ZrTiGe2 (Pmmn)

The starting structure is that of TiSi (Pmm2), with Si replaced by Ge and half of the Ti replaced by Zr in one ordered arrangement.

PBEsol: plane-wave DFT (Quantum ESPRESSO), gave the structure
PET-OMAD-S: machine-learned potential, relaxed for itself
PBE: plane-wave DFT (VASP), relaxed for itself

Computing times, on virtual CPUs of a shared server
Method | k-points | One run
PBEsol (Quantum ESPRESSO) | 9×5×7 | 2.6 min on 4 CPUs
PBE (VASP) | 9×5×7 | not given
SCAN (VASP) | 9×5×7 | not given
PET-OMAD-S | n/a | under 1 s on 1 CPU
One run is the wall time to compute the 8-atom cell from scratch, at fixed geometry with those k-points, plus any analysis of its bands, orbitals and charges, which differs between methods.

A machine-learned potential finds that this structure, once disturbed, distorts and gains at least 126 meV per atom. The density of states is a broadened average over interpolated bands, and can be 20% or more from the value at the Fermi level itself.

{"space_group": "Pmmn (No. 59, origin choice 1)", "abc_angstrom": [3.784, 7.461, 4.87], "angles": [90, 90, 90], "sites": [["Ti", "2a", 0, 0, 0.689], ["Ge", "4e", 0, 0.2597, 0.2793], ["Zr", "2b", 0.5, 0, 0.1912]]}

Formation energy (eV/atom): PBEsol gives −0.614, PET-OMAD-S gives −0.609, PBE gives −0.538
Volume per atom (Å³): PBEsol gives 17.19, PET-OMAD-S gives 17.21, PBE gives 17.95
Density of states at E_F (states/eV per atom): PBEsol gives 0.41, PBE gives 0.43

It has no band gap in PBEsol, and the states at the Fermi level are mainly Ti d and Zr d.

At 0 K, PET-OMAD-S finds it unstable, with imaginary vibration at the zone centre (down to 53i cm⁻¹).